Relaxed structures: Ti5Pt

In Ti5Pt, a fraction x of the Ti atoms was replaced by Zr. Every composition used one cell of 6 atoms with 5 of these sites, and the atoms and the lattice relaxed.

ZrTi4Pt (Cmmm), relaxed in PBEsol (VASP):
{"group": "Cmmm", "cell": {"a": 4.348, "b": 13.716, "c": 3.405}, "sites": [["Pt", "2c", 0, 0.5, 0.5], ["Ti", "4i", 0, 0.3369, 0], ["Ti", "4j", 0, 0.1812, 0.5], ["Zr", "2a", 0, 0, 0]]}

Zr3Ti2Pt (Cmmm), relaxed in PBEsol (VASP):
{"group": "Cmmm", "cell": {"a": 4.491, "b": 14.171, "c": 3.54}, "sites": [["Pt", "2c", 0, 0.5, 0.5], ["Ti", "4j", 0, 0.1803, 0.5], ["Zr", "2a", 0, 0, 0], ["Zr", "4i", 0, 0.3396, 0]]}

Zr4TiPt (Amm2), relaxed in PBEsol (VASP):
{"group": "Amm2", "cell": {"a": 3.571, "b": 4.602, "c": 14.335}, "sites": [["Pt", "2b", 0.5, 0, 0.4997], ["Ti", "2b", 0.5, 0, 0.8217], ["Zr", "2a", 0, 0, 0.3461], ["Zr", "2a", 0, 0, 0.6579], ["Zr", "2a", 0, 0, 0.9976], ["Zr", "2b", 0.5, 0, 0.1771]]}

Zr5Pt (Cmmm), relaxed in PBEsol (VASP):
{"group": "Cmmm", "cell": {"a": 4.7, "b": 14.56, "c": 3.596}, "sites": [["Pt", "2c", 0, 0.5, 0.5], ["Zr", "2a", 0, 0, 0], ["Zr", "4i", 0, 0.3494, 0], ["Zr", "4j", 0, 0.1756, 0.5]]}
